Relaxed structures: ZnSnN2

In ZnSnN2, every Zn atom was replaced by Mg, Ca or Mn. Each began in the structure of ZnSnN2, and the atoms and the lattice relaxed within its symmetry.

ZnSnN2 (I-42d), relaxed in B1WC (VASP):
{"group": "I-42d", "cell": {"a": 4.716, "c": 9.523}, "sites": [["N", "8d", 0.2476, 0.75, 0.125], ["Sn", "4b", 0, 0, 0.5], ["Zn", "4a", 0, 0, 0]]}

CaSnN2 (I-42d), relaxed in B1WC (VASP):
{"group": "I-42d", "cell": {"a": 5.621, "c": 7.806}, "sites": [["Ca", "4a", 0, 0, 0], ["N", "8d", 0.2037, 0.75, 0.625], ["Sn", "4b", 0, 0, 0.5]]}

MnSnN2 (I-42d), spin-polarized, not the ground state, relaxed in PBEsol (our DFT code):
{"group": "I-42d", "cell": {"a": 4.818, "c": 9.615}, "sites": [["Mn", "4a", 0, 0, 0], ["N", "8d", 0.2474, 0.75, 0.125], ["Sn", "4b", 0, 0, 0.5]]}

MnSnN2 (I-42d), spin-polarized, not the ground state, relaxed in HSE06 (our DFT code):
{"group": "I-42d", "cell": {"a": 4.879, "c": 9.594}, "sites": [["Mn", "4a", 0, 0, 0], ["N", "8d", 0.2371, 0.75, 0.625], ["Sn", "4b", 0, 0, 0.5]]}

MnSnN2 (I-42d), held on the lattice of ZnSnN2, spin-polarized, relaxed in r2SCAN (our DFT code):
{"group": "I-42d", "cell": {"a": 4.746, "c": 9.575}, "sites": [["Mn", "4a", 0, 0, 0], ["N", "8d", 0.2458, 0.75, 0.625], ["Sn", "4b", 0, 0, 0.5]]}

MnSnN2 (I-42d), held on the lattice of ZnSnN2, spin-polarized, relaxed in PBEsol (our DFT code):
{"group": "I-42d", "cell": {"a": 4.733, "c": 9.564}, "sites": [["Mn", "4a", 0, 0, 0], ["N", "8d", 0.2441, 0.75, 0.125], ["Sn", "4b", 0, 0, 0.5]]}

MnSnN2 (I-42d), held on the lattice of ZnSnN2, spin-polarized, relaxed in HSE06 (our DFT code):
{"group": "I-42d", "cell": {"a": 4.749, "c": 9.558}, "sites": [["Mn", "4a", 0, 0, 0], ["N", "8d", 0.2408, 0.75, 0.625], ["Sn", "4b", 0, 0, 0.5]]}
